Relaxed structures: In3GaSe3S

The amount of Sb in strained In3GaSe3S was varied, by putting it in place of one Se atom (site 2 of 3) in cells of 32 and 16 atoms. In each cell the atoms and the lattice normal to the strained plane relaxed.

In3GaSe3S (P3m1), under -1.5% of biaxial strain in the (0001) plane (on the ordered crystal's own axes), relaxed in PBE+D3(BJ) (VASP):
{"group": "P3m1", "cell": {"a": 3.867, "c": 16.597}, "sites": [["Ga", "1c", "2/3", "1/3", 0.6711], ["In", "1a", 0, 0, 0.165], ["In", "1a", 0, 0, 0.3327], ["In", "1c", "2/3", "1/3", 0.8294], ["S", "1a", 0, 0, 0.9013], ["Se", "1a", 0, 0, 0.6022], ["Se", "1c", "2/3", "1/3", 0.0821], ["Se", "1c", "2/3", "1/3", 0.4161]]}

Sb substituting for Se (site 2 of 3) in In3GaSe3S (P3m1), under -1.5% of biaxial strain in the (0001) plane (on the ordered crystal's own axes), 8.33% Sb, spin-polarized, relaxed in PBE+D3(BJ) (VASP):
{"group": "P3m1", "cell": {"a": 7.733, "c": 16.526}, "sites": [["Ga", "1a", 0, 0, 0.6719], ["Ga", "3d", 0.5027, 0.0055, 0.6696], ["In", "1a", 0, 0, 0.8305], ["In", "1c", "2/3", "1/3", 0.1639], ["In", "1c", "2/3", "1/3", 0.3318], ["In", "3d", 0.0009, 0.5005, 0.8289], ["In", "3d", 0.1666, 0.3332, 0.3337], ["In", "3d", 0.1668, 0.3337, 0.1651], ["S", "1c", "2/3", "1/3", 0.9014], ["S", "3d", 0.1668, 0.3336, 0.9026], ["Sb", "1c", "2/3", "1/3", 0.5863], ["Se", "1a", 0, 0, 0.0824], ["Se", "1a", 0, 0, 0.4174], ["Se", "3d", 0.0008, 0.5004, 0.0818], ["Se", "3d", 0.1675, 0.335, 0.6063], ["Se", "3d", 0.5008, 0.0017, 0.4168]]}

Sb substituting for Se (site 2 of 3) in In3GaSe3S (P3m1), under -1.5% of biaxial strain in the (0001) plane (on the ordered crystal's own axes), 16.7% Sb, spin-polarized, relaxed in PBE+D3(BJ) (VASP):
16
Lattice="-1.9333 -3.3485 0 3.8665 0 0 0 0 33.5362" pbc="T T T"
Se 0 -2.232 1.3
In 0 0 2.673
In 0 0 5.456
Se 0 -2.232 6.852
Sb 0 0 9.82
Ga 0 -2.232 11.432
In 0 -2.232 14.06
S 0 0 15.263
Se 0 -2.232 18.248
In 0 0 19.62
In 0 0 22.403
Se 0 -2.232 23.791
Se 0 0 26.875
Ga 0 -2.232 28.014
In 0 -2.232 30.642
S 0 0 31.841
